Magnetic moments of La3GdO4Br4 (P4mm)

The starting structure is Materials Project mp-1225825.

Method
VASP relaxed the atoms and the lattice in PBE+U, with PBE PAW potentials (O, Br, La, Gd), a 520 eV cutoff, Gaussian smearing of 0.05 eV, U = 6 eV on Gd f and 6×6×1 k-points along the computed cell's own vectors. The spins are collinear and spin–orbit coupling is left out, so no moment has an orbital part. An atom's moment is the part within a sphere round it, so the atoms' moments needn't add up to the cell's. In a test, a search of spin orders like the one below ended with antiparallel spins for three in four known antiferromagnets, and with parallel ones for seven in eight ferromagnets.

Computing times, on virtual CPUs of a shared Intel Xeon server
Method | k-points | Work | Runs | Total CPU time
PBE+U (VASP) | 6×6×1 | 1 cell of 12 atoms, relaxed | 7 | 10 h
A total includes any relaxation, mostly from another method's geometry, and further runs for band edges, spin states, other properties or references, whose cells and meshes can differ.

The PBE+U formation energy is against the pure elements, each relaxed by the same method. It includes the fitted corrections of Wang et al. (2021) that the Materials Project uses: −0.687 eV for each O and −0.534 eV for each Br. In a test on known compounds, such values lay typically 0.05 eV per atom from measured enthalpies, and over 0.18 in one case of ten. It doesn't show whether the crystal is stable against other compounds.

Structure
The crystal is tetragonal (P4mm). Its 12-atom cell in extended XYZ format, in Å:
12
Lattice="4.0413 0 0 0 4.0413 0 0 0 17.7875" pbc="T T T"
O 2.021 0 0.045
O 2.021 0 8.89
O 0 2.021 0.045
O 0 2.021 8.89
Br 2.021 2.021 5.99
Br 2.021 2.021 14.943
Br 0 0 2.808
Br 0 0 11.797
La 2.021 2.021 10.133
La 0 0 7.64
La 0 0 16.59
Gd 2.021 2.021 1.166

Spin moments in μB, in the same order of atoms:
PBE+U: −0.02 0.00 −0.02 0.00 0.00 0.00 −0.01 0.00 0.00 0.00 0.00 6.84

Results
Property | Method and value
Net spin moment of the 12-atom cell | PBE+U gives 7.00 μB
Formation energy | PBE+U gives −3.382 eV/atom
Volume | PBE+U gives 24.21 Å³ per atom

In PBE+U the state given has parallel spins, and a gap at the computed k-points. Its spins started with sizes of 7 μB on Gd. The crystal was first relaxed from a start with parallel spins, and two other patterns of signs were then tried at that geometry. The first state is the one given. The nearest other had antiparallel spins that cancel, and lay within 1 meV per atom of Gd of it, above or below. So small a difference leaves the true order open. The relaxation kept the symmetry of the atoms and their starting spins. Any distortions of under 0.02 Å were then averaged out.